Relaxed structures: Na

In pure Na, a fraction x of the Na atoms was replaced by In. Every composition used one cell of 4 atoms, and the atoms and the lattice relaxed.

Na3In (Fm-3m), relaxed in PBE (VASP):
{"group": "Fm-3m", "cell": {"a": 7.826}, "sites": [["In", "4a", 0, 0, 0], ["Na", "4b", 0, 0, 0.5], ["Na", "8c", 0.25, 0.25, 0.25]]}

NaIn (Pm-3m), relaxed in PBE (VASP):
{"group": "Pm-3m", "cell": {"a": 3.794}, "sites": [["In", "1a", 0, 0, 0], ["Na", "1b", 0.5, 0.5, 0.5]]}

NaIn3 (Fm-3m), relaxed in PBE (VASP):
{"group": "Fm-3m", "cell": {"a": 7.55}, "sites": [["In", "4b", 0, 0, 0.5], ["In", "8c", 0.25, 0.25, 0.25], ["Na", "4a", 0, 0, 0]]}
